Relaxed structures: MnCo5Ga4

Films of MnCo5Ga4 were cut with (110) or (101) faces. Each has the bulk's composition, and bare surfaces. Indices refer to the conventional cell of the ordered crystal (P4/mmm). On the cubic axes of the simpler crystal in which Mn and Ga aren't told apart, (110) is of the type {110} and (101) is of the type {510}. The in-plane lattice was held at the bulk's, and all atoms relaxed.

The (110) surface of MnCo5Ga4 (P4/mmm), 8.0 Å film, spin-polarized, relaxed in r2SCAN (doubtful):
40
Lattice="14.045 0 0 0 4.0803 0 0 0 19.0319" pbc="T T F"
Ga 2.818 2.04 6.283
Ga 5.64 2.04 6.345
Ga 8.405 2.04 6.345
Ga 11.227 2.04 6.283
Co 1.479 0 6.475
Co 4.25 0 6.524
Co 7.023 0 6.54
Co 9.795 0 6.524
Co 12.566 0 6.475
Mn 0 2.04 6.455
Mn 0 0 8.468
Ga 2.749 0 8.523
Ga 5.626 0 8.518
Ga 8.419 0 8.518
Ga 11.296 0 8.523
Co 1.417 2.04 8.464
Co 4.213 2.04 8.483
Co 7.023 2.04 8.519
Co 9.832 2.04 8.483
Co 12.628 2.04 8.464
Co 4.213 0 10.549
Co 7.023 0 10.513
Co 9.832 0 10.549
Ga 2.749 2.04 10.509
Ga 5.626 2.04 10.514
Ga 8.419 2.04 10.514
Ga 11.296 2.04 10.509
Co 1.417 0 10.568
Co 12.628 0 10.568
Mn 0 2.04 10.564
Co 4.25 2.04 12.508
Co 7.023 2.04 12.491
Co 9.795 2.04 12.508
Mn 0 0 12.577
Co 1.479 2.04 12.557
Co 12.566 2.04 12.557
Ga 2.818 0 12.749
Ga 5.64 0 12.687
Ga 8.405 0 12.687
Ga 11.227 0 12.749

The (101) surface of MnCo5Ga4 (P4/mmm), 11.1 Å film, spin-polarized, relaxed in r2SCAN (doubtful):
40
Lattice="14.3382 0 0 0 2.8852 0 0 0 23.6049" pbc="T T F"
Co 1.467 1.443 6.422
Ga 8.115 0 6.524
Co 3.96 1.443 6.922
Ga 11.078 0 7.066
Mn 13.901 0 7.471
Co 6.524 1.443 7.566
Co 9.374 1.443 8.052
Ga 2.263 0 8.173
Co 12.161 1.443 8.616
Ga 4.949 0 8.735
Ga 7.698 0 9.241
Co 0.584 1.443 9.22
Ga 10.52 0 9.803
Co 3.304 1.443 9.898
Mn 13.242 0 10.369
Co 6.056 1.443 10.403
Co 8.809 1.443 10.909
Ga 1.587 0 10.966
Ga 4.389 0 11.548
Co 11.554 1.443 11.496
Ga 7.15 0 12.057
Co 14.323 1.443 12.109
Ga 9.951 0 12.639
Co 2.73 1.443 12.696
Mn 12.635 0 13.236
Co 5.482 1.443 13.202
Co 8.235 1.443 13.707
Ga 1.019 0 13.801
Ga 3.841 0 14.364
Co 10.955 1.443 14.384
Ga 6.589 0 14.87
Co 13.716 1.443 14.989
Ga 9.275 0 15.432
Co 2.164 1.443 15.553
Co 5.015 1.443 16.039
Mn 11.976 0 16.134
Ga 0.461 0 16.539
Co 7.579 1.443 16.683
Ga 3.423 0 17.081
Co 10.071 1.443 17.183

The (101) surface of MnCo5Ga4 (P4/mmm), 11.1 Å film, spin-polarized, relaxed in PBEsol:
40
Lattice="14.3891 0 0 0 2.8435 0 0 0 23.6049" pbc="T T F"
Co 1.309 1.422 6.537
Ga 8.144 0 6.588
Ga 11.167 0 7.096
Co 3.739 1.422 7.105
Mn 13.93 0 7.511
Co 6.632 1.422 7.691
Co 9.459 1.422 8.089
Ga 2.182 0 8.239
Ga 4.94 0 8.653
Co 12.253 1.422 8.67
Ga 7.755 0 9.296
Co 0.501 1.422 9.279
Ga 10.585 0 9.824
Co 3.305 1.422 9.918
Mn 13.272 0 10.395
Co 6.054 1.422 10.402
Co 8.875 1.422 10.93
Ga 1.581 0 10.969
Ga 4.402 0 11.549
Co 11.639 1.422 11.521
Ga 7.178 0 12.056
Co 14.33 1.422 12.084
Ga 9.999 0 12.635
Co 2.705 1.422 12.675
Mn 12.697 0 13.209
Co 5.525 1.422 13.202
Co 8.274 1.422 13.687
Ga 0.995 0 13.781
Ga 3.824 0 14.309
Co 11.078 1.422 14.325
Co 13.716 1.422 14.935
Ga 6.64 0 14.952
Ga 9.398 0 15.366
Co 2.121 1.422 15.516
Co 4.948 1.422 15.914
Mn 12.039 0 16.094
Ga 0.413 0 16.509
Co 7.84 1.422 16.5
Ga 3.436 0 17.017
Co 10.271 1.422 17.068
